Relaxed structures: TaNb2N3

In TaNb2N3, one N atom in 18 (next to 3 Nb and 3 Ta) was replaced by C or S. All runs used one cell of 36 atoms, in which the atoms and the lattice relaxed.

TaNb2N3 (Cm), relaxed in PBEsol (VASP):
{"group": "Cm", "cell": {"a": 7.651, "b": 2.931, "c": 5.828, "beta": 102.15}, "sites": [["N", "2a", 0.0561, 0.5, 0.8895], ["N", "2a", 0.222, 0, 0.5572], ["N", "2a", 0.3886, 0.5, 0.22], ["Nb", "2a", 0.1111, 0.5, 0.2789], ["Nb", "2a", 0.4441, 0.5, 0.6106], ["Ta", "2a", 0.2781, 0, 0.9438]]}

C substituting for N (next to 3 Nb and 3 Ta) in TaNb2N3 (Cm), 1 in 18, relaxed in PBEsol (VASP):
36
Lattice="-7.6527 0 0.0084 -2.5878 4.404 -5.6964 -2.5878 -4.404 -5.6964" pbc="T T T"
Ta -7.377 0 -11.072
C -9.566 0 -10.756
Nb -9.058 -1.468 -9.172
Nb -5.231 0 -9.173
Nb -9.058 1.468 -9.172
N -11.254 -1.472 -8.858
N -7.417 0 -8.862
N -11.254 1.472 -8.858
Nb -10.745 -2.935 -7.276
Nb -6.919 -1.467 -7.281
Nb -10.746 0 -7.278
Nb -6.919 1.467 -7.281
Nb -10.745 2.935 -7.276
N -5.284 -2.932 -6.953
N -5.284 2.932 -6.953
N -9.115 -1.462 -6.943
N -5.289 0 -6.948
N -9.115 1.462 -6.943
Ta -8.61 -2.936 -5.367
Ta -4.786 -1.468 -5.374
Ta -8.612 0 -5.37
Ta -4.786 1.468 -5.374
Ta -8.61 2.936 -5.367
N -3.157 -2.932 -5.062
N -6.98 -1.46 -5.062
N -3.154 0 -5.067
N -6.98 1.46 -5.062
N -3.157 2.932 -5.062
Nb -2.642 -1.468 -3.478
Nb -6.468 0 -3.473
Nb -2.642 1.468 -3.478
N -4.832 -1.47 -3.174
N -8.661 0 -3.166
N -4.832 1.47 -3.174
Nb -4.328 0 -1.584
N -6.534 0 -1.252

S substituting for N (next to 3 Nb and 3 Ta) in TaNb2N3 (Cm), 1 in 18, relaxed in PBEsol (VASP):
36
Lattice="-7.7129 0 -0.0011 -2.6153 4.432 -5.7387 -2.6153 -4.432 -5.7387" pbc="T T T"
Ta -7.343 0 -11.18
S -9.651 0 -10.839
Nb -9.125 -1.547 -9.179
Nb -5.275 0 -9.231
Nb -9.125 1.547 -9.179
N -11.354 -1.499 -8.935
N -7.464 0 -8.914
N -11.354 1.499 -8.935
Nb -10.845 -2.957 -7.35
Nb -6.973 -1.476 -7.332
Nb -10.841 0 -7.346
Nb -6.973 1.476 -7.332
Nb -10.845 2.957 -7.35
N -5.323 -2.96 -7.014
N -9.202 -1.465 -6.995
N -5.337 0 -6.997
N -9.202 1.465 -6.995
N -5.323 2.96 -7.014
Ta -8.755 -2.882 -5.419
Ta -4.834 -1.477 -5.42
Ta -8.69 0 -5.415
Ta -4.834 1.477 -5.42
Ta -8.755 2.882 -5.419
N -3.189 -2.939 -5.101
N -7.053 -1.462 -5.095
N -3.199 0 -5.116
N -7.053 1.462 -5.095
N -3.189 2.939 -5.101
Nb -2.669 -1.474 -3.505
Nb -6.534 0 -3.509
Nb -2.669 1.474 -3.505
N -4.867 -1.474 -3.211
N -8.739 0 -3.203
N -4.867 1.474 -3.211
Nb -4.349 0 -1.692
N -6.596 0 -1.275
